Monoclinic Hf4AuAgAl6 from first principles

The starting structure is that of Hf2AuAl3 (R-3m), with half of the Au replaced by Ag in one ordered arrangement.

Method
VASP relaxed the cell in PBEsol, with PBE PAW potentials (Al, Ag, Hf_pv, Au), a 450 eV cutoff, Gaussian smearing of 0.1 eV. That geometry also served for LAK (VASP). A copy was also relaxed with the machine-learned potential MACE-MPA-0.

Computing times, on virtual CPUs of a shared server
Method | k-points | One run
PBEsol (VASP) | 7×7×4 | 5 min on 1 CPU
LAK (VASP) | 7×7×4 | 3.8 min on 6 CPUs
MACE-MPA-0 | n/a | under 1 s on 1 CPU
One run is the wall time to compute the 12-atom cell from scratch, at fixed geometry with those k-points, plus any analysis of its bands, orbitals and charges, which differs between methods.

The density of states is a broadened average over interpolated bands, and can be 20% or more from the value at the Fermi level itself. The k-mesh alone can make changes of about 3% in the density of states, so its trend here is hardly resolved. A review of the runs doubts the density of states, as the average over energy may be far from the value at the Fermi level itself, and can even change the other way.

Structure
{"space_group": "C2/m (No. 12)", "abc_angstrom": [8.994, 5.287, 9.155], "angles": [90, 109.89, 90], "sites": [["Al", "4e", 0.25, 0.25, 0], ["Al", "4i", 0.2488, 0, 0.2502], ["Al", "4f", 0.25, 0.25, 0.5], ["Ag", "2a", 0, 0, 0], ["Hf", "4i", 0.5647, 0, 0.189], ["Hf", "4i", 0.0654, 0, 0.688], ["Au", "2d", 0, 0.5, 0.5]]}

Properties
Property | PBEsol | MACE-MPA-0 | LAK
Formation energy (eV/atom) | −0.474 | −0.448 | n/a
Volume per atom (Å³) | 17.06 | 17.62 | n/a
Bulk modulus (GPa) | n/a | 146 | n/a
Density of states within 0.4 eV of E_F (states/eV per atom) | 0.65 | n/a | 0.58

It has no band gap in PBEsol, and the states at the Fermi level are mainly Hf d.

Stability
At 0 K, MACE-MPA-0 finds no imaginary vibration in a supercell of 48 atoms.